Relaxed structures: Nb2WAlC2

One point defect at a time was put into Nb2WAlC2: C vacancy (next to 3 Nb and 3 W); Al-on-W antisite. The perfect cell has 48 atoms. Its lattice was held, and the atoms relaxed.

Nb2WAlC2 (P63mc), relaxed in r2SCAN+SOC:
{"group": "P6_3mc", "cell": {"a": 3.079, "c": 19.027}, "sites": [["Al", "2a", 0, 0, 0.2467], ["C", "2b", "1/3", "2/3", 0.5723], ["C", "2b", "1/3", "2/3", 0.9318], ["Nb", "2a", 0, 0, 0.0008], ["Nb", "2b", "1/3", "2/3", 0.3654], ["W", "2b", "1/3", "2/3", 0.133]]}

A neutral C vacancy (next to 3 Nb and 3 W) in Nb2WAlC2 (P63mc), 48-atom cell, relaxed in r2SCAN:
{"group": "P3m1", "cell": {"a": 6.159, "c": 19.022}, "sites": [["Al", "1b", "1/3", "2/3", 0.2477], ["Al", "1b", "1/3", "2/3", 0.7413], ["Al", "3d", 0.3332, 0.1666, 0.2472], ["Al", "3d", 0.3338, 0.1669, 0.7463], ["C", "1a", 0, 0, 0.9311], ["C", "1c", "2/3", "1/3", 0.072], ["C", "1c", "2/3", "1/3", 0.435], ["C", "3d", 0.0033, 0.5016, 0.5729], ["C", "3d", 0.1666, 0.3333, 0.0721], ["C", "3d", 0.1673, 0.3346, 0.4322], ["C", "3d", 0.5001, 0.0001, 0.9314], ["Nb", "1a", 0, 0, 0.3662], ["Nb", "1b", "1/3", "2/3", 0.0002], ["Nb", "1b", "1/3", "2/3", 0.5019], ["Nb", "1c", "2/3", "1/3", 0.8654], ["Nb", "3d", 0.167, 0.3339, 0.8644], ["Nb", "3d", 0.3308, 0.1654, 0.5025], ["Nb", "3d", 0.3332, 0.1666, 0.0005], ["Nb", "3d", 0.5008, 0.0016, 0.3666], ["W", "1a", 0, 0, 0.1332], ["W", "1c", "2/3", "1/3", 0.6321], ["W", "3d", 0.1634, 0.3268, 0.6318], ["W", "3d", 0.5002, 0.0004, 0.1329]]}

A neutral C vacancy (next to 3 Nb and 3 W) in Nb2WAlC2 (P63mc), 48-atom cell, relaxed in PBEsol:
{"group": "P3m1", "cell": {"a": 6.126, "c": 18.929}, "sites": [["Al", "1b", "1/3", "2/3", 0.2481], ["Al", "1b", "1/3", "2/3", 0.7417], ["Al", "3d", 0.333, 0.1665, 0.2476], ["Al", "3d", 0.3337, 0.1668, 0.7465], ["C", "1a", 0, 0, 0.9309], ["C", "1c", "2/3", "1/3", 0.0717], ["C", "1c", "2/3", "1/3", 0.4347], ["C", "3d", 0.0029, 0.5015, 0.5726], ["C", "3d", 0.1666, 0.3333, 0.0718], ["C", "3d", 0.1672, 0.3345, 0.4323], ["C", "3d", 0.5, 0.0001, 0.9312], ["Nb", "1a", 0, 0, 0.3668], ["Nb", "1b", "1/3", "2/3", 0.0002], ["Nb", "1b", "1/3", "2/3", 0.5019], ["Nb", "1c", "2/3", "1/3", 0.8657], ["Nb", "3d", 0.167, 0.3339, 0.8648], ["Nb", "3d", 0.3322, 0.1661, 0.502], ["Nb", "3d", 0.3332, 0.1666, 0.0003], ["Nb", "3d", 0.5007, 0.0014, 0.367], ["W", "1a", 0, 0, 0.1329], ["W", "1c", "2/3", "1/3", 0.6318], ["W", "3d", 0.163, 0.326, 0.6317], ["W", "3d", 0.5002, 0.0003, 0.1328]]}

A neutral C vacancy (next to 3 Nb and 3 W) in Nb2WAlC2 (P63mc), 48-atom cell, relaxed in r2SCAN+SOC:
{"group": "P3m1", "cell": {"a": 6.157, "c": 19.027}, "sites": [["Al", "1b", "1/3", "2/3", 0.2479], ["Al", "1b", "1/3", "2/3", 0.7414], ["Al", "3d", 0.3333, 0.1667, 0.2474], ["Al", "3d", 0.3337, 0.1669, 0.7462], ["C", "1a", 0, 0, 0.931], ["C", "1c", "2/3", "1/3", 0.072], ["C", "1c", "2/3", "1/3", 0.435], ["C", "3d", 0.0033, 0.5016, 0.5728], ["C", "3d", 0.1667, 0.3333, 0.072], ["C", "3d", 0.1673, 0.3345, 0.4322], ["C", "3d", 0.5001, 0.0001, 0.9313], ["Nb", "1a", 0, 0, 0.3662], ["Nb", "1b", "1/3", "2/3", 0.0001], ["Nb", "1b", "1/3", "2/3", 0.5018], ["Nb", "1c", "2/3", "1/3", 0.8654], ["Nb", "3d", 0.1669, 0.3339, 0.8644], ["Nb", "3d", 0.3309, 0.1654, 0.5024], ["Nb", "3d", 0.3331, 0.1666, 0.0003], ["Nb", "3d", 0.5008, 0.0016, 0.3666], ["W", "1a", 0, 0, 0.1333], ["W", "1c", "2/3", "1/3", 0.6322], ["W", "3d", 0.1635, 0.327, 0.6318], ["W", "3d", 0.5003, 0.0005, 0.133]]}

A neutral Al-on-W antisite in Nb2WAlC2 (P63mc), 48-atom cell, relaxed in r2SCAN:
{"group": "P3m1", "cell": {"a": 6.159, "c": 19.022}, "sites": [["Al", "1a", 0, 0, 0.6306], ["Al", "1c", "2/3", "1/3", 0.2468], ["Al", "1c", "2/3", "1/3", 0.7457], ["Al", "3d", 0.1651, 0.3302, 0.7473], ["Al", "3d", 0.1671, 0.3342, 0.2467], ["C", "1a", 0, 0, 0.0724], ["C", "1a", 0, 0, 0.4319], ["C", "1b", "1/3", "2/3", 0.5724], ["C", "1b", "1/3", "2/3", 0.9317], ["C", "3d", 0.0001, 0.5001, 0.0723], ["C", "3d", 0.3318, 0.1659, 0.5721], ["C", "3d", 0.3333, 0.1667, 0.932], ["C", "3d", 0.5001, 0.0002, 0.4313], ["Nb", "1a", 0, 0, 0.865], ["Nb", "1b", "1/3", "2/3", 0.3668], ["Nb", "1c", "2/3", "1/3", 0.0012], ["Nb", "1c", "2/3", "1/3", 0.5024], ["Nb", "3d", 0.1664, 0.3329, 0.5003], ["Nb", "3d", 0.1667, 0.3334, 0.0008], ["Nb", "3d", 0.3347, 0.1674, 0.3657], ["Nb", "3d", 0.5004, 0.0008, 0.8655], ["W", "1b", "1/3", "2/3", 0.1326], ["W", "3d", 0.3343, 0.1672, 0.1331], ["W", "3d", 0.501, 0.0021, 0.6329]]}

A neutral Al-on-W antisite in Nb2WAlC2 (P63mc), 48-atom cell, relaxed in PBEsol:
{"group": "P3m1", "cell": {"a": 6.126, "c": 18.929}, "sites": [["Al", "1a", 0, 0, 0.6308], ["Al", "1c", "2/3", "1/3", 0.2472], ["Al", "1c", "2/3", "1/3", 0.7461], ["Al", "3d", 0.1654, 0.3307, 0.7477], ["Al", "3d", 0.1671, 0.3342, 0.2471], ["C", "1a", 0, 0, 0.0721], ["C", "1a", 0, 0, 0.4317], ["C", "1b", "1/3", "2/3", 0.5721], ["C", "1b", "1/3", "2/3", 0.9315], ["C", "3d", 0.0001, 0.5001, 0.072], ["C", "3d", 0.332, 0.166, 0.5718], ["C", "3d", 0.3333, 0.1667, 0.9318], ["C", "3d", 0.5003, 0.0005, 0.4312], ["Nb", "1a", 0, 0, 0.8655], ["Nb", "1b", "1/3", "2/3", 0.3672], ["Nb", "1c", "2/3", "1/3", 0.001], ["Nb", "1c", "2/3", "1/3", 0.502], ["Nb", "3d", 0.1664, 0.3328, 0.5002], ["Nb", "3d", 0.1667, 0.3334, 0.0007], ["Nb", "3d", 0.3346, 0.1673, 0.366], ["Nb", "3d", 0.5004, 0.0008, 0.8659], ["W", "1b", "1/3", "2/3", 0.1326], ["W", "3d", 0.3341, 0.1671, 0.133], ["W", "3d", 0.501, 0.002, 0.6326]]}

A neutral Al-on-W antisite in Nb2WAlC2 (P63mc), 48-atom cell, relaxed in r2SCAN+SOC:
{"group": "P3m1", "cell": {"a": 6.157, "c": 19.027}, "sites": [["Al", "1a", 0, 0, 0.6306], ["Al", "1c", "2/3", "1/3", 0.2469], ["Al", "1c", "2/3", "1/3", 0.7457], ["Al", "3d", 0.1651, 0.3302, 0.7473], ["Al", "3d", 0.1671, 0.3342, 0.2468], ["C", "1a", 0, 0, 0.0724], ["C", "1a", 0, 0, 0.432], ["C", "1b", "1/3", "2/3", 0.5724], ["C", "1b", "1/3", "2/3", 0.9316], ["C", "3d", 0.0001, 0.5, 0.0723], ["C", "3d", 0.3318, 0.1659, 0.5721], ["C", "3d", 0.3334, 0.1667, 0.9319], ["C", "3d", 0.5001, 0.0002, 0.4313], ["Nb", "1a", 0, 0, 0.865], ["Nb", "1b", "1/3", "2/3", 0.3668], ["Nb", "1c", "2/3", "1/3", 0.0011], ["Nb", "1c", "2/3", "1/3", 0.5024], ["Nb", "3d", 0.1664, 0.3329, 0.5003], ["Nb", "3d", 0.1667, 0.3334, 0.0007], ["Nb", "3d", 0.3347, 0.1673, 0.3657], ["Nb", "3d", 0.5004, 0.0008, 0.8655], ["W", "1b", "1/3", "2/3", 0.1327], ["W", "3d", 0.3344, 0.1672, 0.1332], ["W", "3d", 0.501, 0.002, 0.6329]]}
